Relaxed structures: W8Sn4TeS15Se8

A second Te atom was put on S sites at different distances from the first, in Te-doped W2SnS4Se2. All runs used one cell of 36 atoms, in which the atoms and the lattice relaxed.

W8Sn4TeS15Se8 (P1), relaxed in r2SCAN+rVV10:
36
Lattice="-2.0273 6.6917 6.3062 2.0236 6.6929 -6.3088 -9.011 -1.6706 0.0514" pbc="T T T"
S -2.728 5.029 -4.764
S -0.039 6.693 -4.751
Se -6.137 6.691 -4.607
Te -8.166 6.694 -1.753
Se -2.027 3.338 -1.73
Se -2.057 6.672 -1.729
Se -2.054 10.059 -1.741
S -4.771 1.684 -1.551
S -4.748 4.997 -1.527
S -4.736 8.38 -1.535
S -8.234 0.002 -1.419
S -8.224 3.298 -1.401
S -8.234 10.094 -1.409
Sn -5.959 0.001 -0.033
W -0.259 0.011 0.033
W -2.851 1.675 0.002
Sn -5.963 3.346 0.037
W -0.254 3.333 0.036
W -2.839 5.004 0.009
W -0.273 6.616 0.022
Sn -5.89 6.695 0.04
W -2.83 8.376 0.001
Sn -5.963 10.037 0.02
W -0.281 10.116 0.017
W -2.862 11.72 -0.008
S -4.748 1.663 1.553
S -2.055 3.338 1.569
S -4.734 5.016 1.58
Se -8.214 6.7 1.637
S -2.054 6.688 1.565
S -4.723 8.374 1.568
S -2.062 10.057 1.564
Se -8.191 3.328 1.737
Se -8.197 10.065 1.728
Se -4.065 6.702 4.574
S -6.802 5.015 4.746

W8Sn4TeS15Se8 (P1), relaxed in rVV10:
36
Lattice="-2.1158 6.8157 6.2036 2.1155 6.8213 -6.2098 -9.3728 -1.7044 0.0638" pbc="T T T"
W 1.826 6.834 -6.146
S -2.765 5.134 -4.666
S -0.042 6.825 -4.649
Se -6.428 6.818 -4.458
Se -6.473 3.444 -4.403
Se -2.097 3.404 -1.733
Te -8.538 6.816 -1.72
Se -2.103 6.801 -1.72
Se -2.106 10.242 -1.733
S -4.853 1.719 -1.612
S -4.836 5.101 -1.579
S -4.817 8.529 -1.584
S -8.657 0.001 -1.411
S -8.639 3.358 -1.379
S -8.652 10.276 -1.386
Sn -6.19 0 -0.105
W -3.009 1.707 0
Sn -6.192 3.407 -0.005
W -2.986 5.102 0.016
Sn -6.097 6.822 -0.009
W -2.972 8.529 0.014
Sn -6.19 10.227 -0.018
W -3.017 11.939 -0.002
W -0.288 3.397 0.063
W -0.298 6.735 0.076
W -0.31 10.311 0.071
S -4.875 1.692 1.546
S -2.15 3.397 1.573
S -4.858 5.112 1.577
S -2.144 6.81 1.584
S -4.844 8.525 1.569
S -2.161 10.251 1.583
Se -8.596 6.825 1.703
Se -8.575 3.376 1.805
Se -4.219 6.822 4.474
S -6.969 5.101 4.589

W4Sn2TeS7Se4 (P1), close pair, relaxed in r2SCAN+rVV10:
36
Lattice="-2.0201 6.6296 6.353 2.0305 6.8021 -6.4978 -9.0433 -1.6864 0.0573" pbc="T T T"
S -0.031 6.787 -4.959
S -2.724 5.143 -4.93
Se -6.141 6.778 -4.837
Se -2.079 10.071 -1.853
Te -8.16 6.664 -1.824
Se -2.054 6.699 -1.832
Se -2.039 3.335 -1.73
S -4.78 1.673 -1.609
S -4.769 5.032 -1.606
S -4.772 8.406 -1.599
S -8.264 -0.027 -1.459
S -8.249 3.276 -1.485
S -8.236 10.096 -1.521
Sn -5.985 -0.007 -0.068
Sn -5.966 3.359 -0.07
W -2.857 5.078 -0.074
W -0.269 6.629 -0.073
W -2.84 8.403 -0.093
W -0.276 10.149 -0.117
W -2.865 11.759 -0.146
W -0.259 0.004 0.011
W -2.868 1.633 -0.032
W -0.211 3.347 -0.03
Sn -5.905 6.729 0.002
Sn -5.962 10.074 -0.033
S -2.057 10.106 1.436
S -4.792 1.653 1.494
S -4.76 5.045 1.503
Se -8.26 6.728 1.542
S -2.044 6.754 1.476
S -4.713 8.409 1.511
Se -8.17 3.364 1.646
Se -8.234 10.092 1.605
Te -2.067 3.387 1.889
Se -4.056 6.609 4.594
S -6.827 4.926 4.811

W4Sn2TeS7Se4 (P1), close pair, relaxed in rVV10:
36
Lattice="-2.1108 6.7528 6.2299 2.1376 6.9443 -6.3834 -9.424 -1.7303 0.0774" pbc="T T T"
S -2.746 5.263 -4.801
S -0.023 6.937 -4.844
Se -6.432 6.907 -4.676
Se -6.534 3.534 -4.534
Te -8.53 6.776 -1.766
Se -2.087 6.846 -1.827
Se -2.128 10.258 -1.832
S -4.865 1.701 -1.689
Se -2.126 3.405 -1.732
S -4.859 5.155 -1.674
S -4.853 8.566 -1.627
S -8.688 3.328 -1.473
S -8.659 10.268 -1.475
Sn -6.229 -0.009 -0.148
Sn -6.201 3.423 -0.143
W -3.012 5.198 -0.085
W -2.982 8.559 -0.072
W -0.295 10.346 -0.053
W -3.017 11.991 -0.138
W -0.29 0.004 0.049
W -3.042 1.648 -0.049
W -0.237 3.415 -0.03
W -0.287 6.75 -0.015
Sn -6.112 6.864 -0.023
Sn -6.187 10.273 -0.031
S -4.929 1.672 1.471
S -4.883 5.141 1.49
S -2.131 6.874 1.491
S -4.822 8.558 1.534
S -2.155 10.307 1.457
Se -8.658 6.845 1.629
Se -8.561 3.402 1.707
Te -2.16 3.45 1.882
Se -4.204 6.716 4.471
S -7 5.009 4.645
S -10.82 6.712 4.775

W4Sn2TeS7Se4 (P1), middle pair, relaxed in r2SCAN+rVV10:
36
Lattice="-2.0034 6.7299 6.3476 1.9879 6.7208 -6.3442 -9.0749 -1.6699 -0.0075" pbc="T T T"
S -2.761 5.056 -4.81
S -0.077 6.721 -4.804
Se -6.252 6.737 -4.711
Te -4.853 5.02 -1.878
Te -8.253 6.755 -1.808
Se -2.097 10.116 -1.755
Se -2.02 3.334 -1.74
Se -2.06 6.727 -1.741
S -8.283 0.013 -1.477
S -4.788 1.647 -1.531
S -8.305 3.323 -1.451
S -4.783 8.442 -1.504
S -8.301 10.159 -1.469
Sn -5.996 -0.011 -0.03
W -0.261 0.012 0.011
W -2.869 1.674 -0.008
W -0.255 3.349 0.02
W -2.815 5.029 -0.016
W -0.28 6.651 0.005
W -2.868 8.422 -0.006
Sn -6.007 10.104 0.031
W -0.306 10.176 -0.019
W -2.889 11.785 -0.021
Sn -6.035 3.325 0.092
Sn -5.989 6.771 0.111
S -4.735 5.046 1.524
S -2.068 6.727 1.549
S -2.081 10.11 1.541
S -4.762 1.662 1.566
S -2.062 3.351 1.551
Se -8.312 6.748 1.584
S -4.744 8.434 1.59
Se -8.272 3.363 1.686
Se -8.294 10.112 1.655
Se -4.048 6.742 4.601
S -6.798 5.044 4.783

W4Sn2TeS7Se4 (P1), middle pair, relaxed in rVV10:
36
Lattice="-2.0988 6.8508 6.2382 2.0813 6.8382 -6.2317 -9.4543 -1.6986 0.0079" pbc="T T T"
S -2.799 5.16 -4.726
S -0.076 6.837 -4.706
Se -6.557 6.854 -4.564
Te -4.996 5.114 -1.88
Te -8.639 6.866 -1.771
Se -2.158 10.28 -1.751
Se -2.101 3.416 -1.737
Se -2.118 6.837 -1.724
S -4.87 1.698 -1.596
S -8.735 0.023 -1.486
S -4.872 8.56 -1.541
S -8.756 10.336 -1.463
S -8.725 3.385 -1.415
Sn -6.238 -0.005 -0.144
W -0.288 0.016 0.025
W -3.034 1.71 -0.019
W -0.292 3.414 0.044
W -2.962 5.126 0.026
W -3.026 8.561 0.005
Sn -6.245 10.284 -0.023
W -0.336 10.356 0.018
W -3.055 11.992 -0.027
Sn -6.292 3.384 0.146
W -0.308 6.756 0.06
Sn -6.247 6.898 0.159
S -2.181 10.297 1.546
S -4.882 1.672 1.563
S -2.151 3.399 1.562
S -4.851 5.138 1.572
S -2.156 6.852 1.58
S -4.863 8.596 1.609
Se -8.728 6.868 1.666
Se -8.708 10.298 1.714
Se -8.671 3.412 1.772
Se -4.212 6.867 4.485
S -6.968 5.13 4.584

W4Sn2TeS7Se4 (P1), far pair, relaxed in r2SCAN+rVV10:
36
Lattice="-2.0419 6.7206 6.3632 2.041 6.7269 -6.3652 -9.0742 -1.6801 0.0491" pbc="T T T"
W 1.78 6.729 -6.311
S -2.738 5.035 -4.864
S -0.036 6.715 -4.809
Se -6.219 6.714 -4.671
Se -2.024 3.361 -1.734
Te -8.217 6.723 -1.726
Se -2.043 6.706 -1.702
Se -2.034 10.109 -1.716
S -4.747 1.689 -1.592
S -4.738 5.063 -1.582
S -4.747 8.427 -1.513
S -8.317 0.006 -1.426
S -8.312 3.309 -1.407
S -8.278 10.132 -1.379
Sn -6.029 -0.042 -0.2
Sn -6.03 3.41 -0.146
W -2.826 1.678 -0.012
W -2.861 5.027 0.004
Sn -5.918 6.743 0.043
W -2.843 8.42 0.012
Sn -5.998 10.071 0.041
W -0.272 10.164 0.048
W -2.877 11.773 -0.01
W -0.268 3.351 0.058
W -0.275 6.652 0.061
S -4.769 5.056 1.527
S -2.08 3.356 1.568
S -2.082 6.718 1.57
S -4.733 8.412 1.585
S -2.077 10.11 1.57
Se -8.289 3.344 1.734
Se -8.277 6.731 1.662
Te -4.912 1.664 1.791
Se -8.258 10.11 1.756
Se -4.065 6.716 4.629
S -6.812 4.997 4.763

W4Sn2TeS7Se4 (P1), far pair, relaxed in rVV10:
36
Lattice="-2.1533 6.8271 6.2379 2.1597 6.8503 -6.2551 -9.4874 -1.7138 0.0819" pbc="T T T"
W 1.854 6.861 -6.15
S -2.753 5.157 -4.734
S -0.041 6.867 -4.694
Se -6.541 6.832 -4.478
Se -6.559 3.468 -4.372
S -4.836 1.724 -1.742
Se -2.093 3.426 -1.737
S -4.806 5.197 -1.656
Se -2.076 6.831 -1.668
Se -2.088 10.263 -1.688
Te -8.626 6.827 -1.647
S -4.844 8.566 -1.507
S -8.809 0.005 -1.389
S -8.791 3.351 -1.349
S -8.753 10.296 -1.314
Sn -6.287 -0.046 -0.425
Sn -6.261 3.477 -0.359
W -3.008 1.707 -0.04
W -3.02 5.107 0.017
Sn -6.142 6.859 0.045
W -3.049 11.984 -0.002
W -0.314 3.402 0.105
W -0.291 6.752 0.146
W -3.001 8.554 0.052
Sn -6.256 10.254 0.084
W -0.296 10.343 0.114
S -4.906 5.111 1.513
S -2.204 3.386 1.577
S -2.178 6.812 1.599
S -4.845 8.541 1.64
S -2.18 10.299 1.59
Te -5.187 1.677 1.683
Se -8.728 3.371 1.84
Se -8.716 6.844 1.772
Se -4.241 6.815 4.508
S -6.99 5.043 4.583
